Ba2CuAgF12 (C2/m)

This crystal was modelled from BaAgF6 (P-1) by replacing 50% of the Ag by Cu in an ordered pattern.

VASP relaxed the cell in r2SCAN, with PBE PAW potentials (F, Cu, Ag, Ba_sv_GW), a 520 eV cutoff, Gaussian smearing of 0.1 eV. A copy was also relaxed with PBEsol (Quantum ESPRESSO) and SG4 (VASP).

Computing times, on virtual CPUs of a shared Intel Xeon server
Method | k-points | One run
r2SCAN (VASP) | 6×6×6 | not given
r2SCAN (GPAW) | 6×6×6 | 11 min on 8 CPUs
PBEsol (Quantum ESPRESSO) | 6×6×6 | not given
SG4 (VASP) | 6×6×6 | not given
PBEsol+DMFT (w2dynamics) | 6×6×6 | not given
One run is the wall time to compute the 16-atom cell from scratch, at fixed geometry with those k-points, plus any analysis of its bands, orbitals and charges, which differs between methods. DMFT's k-points and times are for primitive cells, which can have fewer atoms, and one run covers its bands and all the iterations of its loop.

SG4 is a GGA for solids, built on the semiclassical atom's expansion to fourth order. The density of states is a broadened average over interpolated bands, and can be 20% or more from the value at the Fermi level itself.

data_Ba2CuAgF12
_symmetry_space_group_name_H-M 'C2/m'
_symmetry_Int_Tables_number 12
_cell_length_a 10.309
_cell_length_b 7.479
_cell_length_c 6.427
_cell_angle_alpha 90
_cell_angle_beta 113.65
_cell_angle_gamma 90
loop_
_atom_site_label
_atom_site_fract_x
_atom_site_fract_y
_atom_site_fract_z
F1 0.0389 0 0.3057
F2 0.4737 0 0.1676
F3 0.357 0.1769 0.4636
F4 0.1382 0.1704 0.0325
Cu1 0 0 0
Ag1 0 0.5 0.5
Ba1 0.7527 0 0.2401

Property | r2SCAN | PBEsol | SG4
Formation energy (eV/atom) | −2.333 | −2.117 | −2.038
Volume per atom (Å³) | 14.19 | 14.20 | 14.31
Density of states within 0.4 eV of E_F (states/eV per atom) | 0.51 | 0.52 | 0.51

It has no band gap in r2SCAN, and the states at the Fermi level are mainly F p and Cu d. Dynamical mean-field theory (PBEsol+DMFT in w2dynamics; U = 9.4 eV and J = 0.98 eV on Cu d; a static U of 12 eV on F p) describes the paramagnet at 600 K. Such results depend on U and J, and a gap is typically 0.6 eV off. The paramagnet is an insulator, whose states are 34% Cu d just below the gap and 0% just above. It has a gap of about 0.5 eV and unscreened d moments of up to 1.5 μB.

The machine-learned potential SevenNet-l3i5 relaxes the crystal into a higher symmetry, or very nearly so. Its r2SCAN energy of mixing from BaAgF6 and BaCuF6 in the C2/m structure is +16 meV/atom.